Cubic Cu6NAsBi2 from first principles

Cu6NAsBi2 was derived from Mg6NAsBi2 (Fm-3m) by replacing Mg by Cu.

Method
We optimised the atoms and lattice with plane-wave r2SCAN in VASP, keeping the symmetry. For comparison we relaxed it with PBEsol (VASP) and the machine-learned potential MACE-MPA-0.

Computing times, on virtual CPUs of a shared Intel Xeon server
Method | k-points | One run
r2SCAN (VASP) | 6×6×6 | 3.6 min on 4 CPUs
PBEsol (VASP) | 6×6×6 | 2 min on 1 CPU
HSE06 (VASP) | 3×3×3 | 5.9 min on 16 CPUs
MACE-MPA-0 | n/a | under 1 s on 1 CPU
One run is the wall time to compute the 10-atom cell from scratch, at fixed geometry with those k-points, plus any analysis of its bands, orbitals and charges, which differs between methods.

A machine-learned potential finds that this structure, once disturbed, distorts and gains at least 96 meV per atom. The density of states is a broadened average over interpolated bands, and can be 20% or more from the value at the Fermi level itself.

Structure
data_Cu6NAsBi2
_symmetry_space_group_name_H-M 'Fm-3m'
_symmetry_Int_Tables_number 225
_cell_length_a 8.706
_cell_length_b 8.706
_cell_length_c 8.706
_cell_angle_alpha 90
_cell_angle_beta 90
_cell_angle_gamma 90
loop_
_atom_site_label
_atom_site_fract_x
_atom_site_fract_y
_atom_site_fract_z
N1 0 0 0.5
Cu1 0 0 0.2758
As1 0 0 0
Bi1 0.25 0.25 0.25

Properties
Property | r2SCAN | PBEsol | MACE-MPA-0
Formation energy (eV/atom) | 0.378 | 0.351 | 0.256
Volume per atom (Å³) | 16.50 | 16.11 | 16.74
Density of states at E_F (states/eV per atom) | 0.80 | 0.79 | n/a

It has no band gap in r2SCAN, and the states at the Fermi level are mainly Cu d and Bi p.

Stability
At 0 K, MACE-MPA-0 finds it unstable, with imaginary vibration at the zone centre (down to 26i cm⁻¹). In r2SCAN it is unstable against its elements.